Crystal record: HfZrTaS6 (Cm)

The starting structure is that of HfS2 (P-3m1), with 1/3 of the Hf replaced by Zr and 1/3 of the Hf replaced by Ta in one ordered arrangement.

Structure relaxed by PBE+D3(BJ) in the program GPAW.

Computing times, on virtual CPUs of a shared server
Method | k-points | One run
PBE+D3(BJ) (GPAW) | 9×9×4 | 3.2 min on 8 CPUs
One run is the wall time to compute the 9-atom cell from scratch, at fixed geometry with those k-points, plus any analysis of its bands, orbitals and charges, which differs between methods.

The density of states is a broadened average over interpolated bands, and can be 20% or more from the value at the Fermi level itself. The formation energy's elemental references include the S8 molecule. The k-mesh alone can make changes of about 3% in the density of states, so its trend here is hardly resolved.

Method | Formation energy (eV/atom) | Volume per atom (Å³) | Density of states at E_F (states/eV per atom)
PBE+D3(BJ) | −1.495 | 20.44 | 0.31

It has no band gap in PBE+D3(BJ), and the states at the Fermi level are mainly Ta d and S p.

The crystal is monoclinic (Cm). Its primitive cell in POSCAR format:
HfZrTaS6
1.0
0 -3.5024 0
-6.5119 1.7512 -0.0551
2.2796 0 -8.0469
S Zr Hf Ta
6 1 1 1
Direct
0.3045 0.609 0.3514
0.0286 0.0573 0.3172
0.9753 0.9505 0.6888
0.6879 0.3758 0.6353
0.6477 0.2953 0.0327
0.3563 0.7127 0.9751
0.001 0.0021 0.0029
0.3327 0.6655 0.6644
0.6659 0.3319 0.3324